Monoclinic ScBN2 from first principles

ScBN2 was modelled from AlBN2 (Cm; itself made from BN by substitution) by replacing Al by Sc.

Method
The DFT code relaxed the cell in rVV10, with the DFT code's soft PAW datasets, plane waves to 420 eV, Gaussian smearing of 0.1 eV.

Computing times, on virtual CPUs of a shared Intel Xeon (Granite Rapids) server
Method | k-points | One run
rVV10 | 11×7×11 | 4.2 min on 4 CPUs
One run is the wall time to compute the 16-atom cell from scratch, at fixed geometry with those k-points, plus any analysis of its bands, orbitals and charges, which differs between methods.

The geometry comes from the rVV10 functional, which tends to make lattice constants too large, by up to about 3%.

Structure
The crystal is monoclinic (Cm). Its primitive cell in POSCAR format:
ScBN2
1.0
0 2.8356 0
-0.2123 0 4.5324
12.1752 -1.4178 1.1365
B N Sc
4 8 4
Direct
0.0525 0.2479 0.105
0.9204 0.984 0.8408
0.836 0.7413 0.672
0.319 0.2459 0.6381
0.0249 0.5293 0.0499
0.7156 0.0839 0.4312
0.5769 0.1335 0.1538
0.1544 0.6257 0.3088
0.8252 0.0933 0.6504
0.4397 0.0844 0.8794
0.3069 0.5779 0.6139
0.897 0.6856 0.794
0.1607 0.1383 0.3215
0.7279 0.6351 0.4559
0.5883 0.6635 0.1767
0.4543 0.5305 0.9087

Properties
Property | rVV10
Band gap (eV) | 0.30
Formation energy (eV/atom) | −1.094
Volume per atom (Å³) | 9.82

In rVV10 the gap is direct; the valence edge is mainly N p; the conduction edge is mainly Sc d.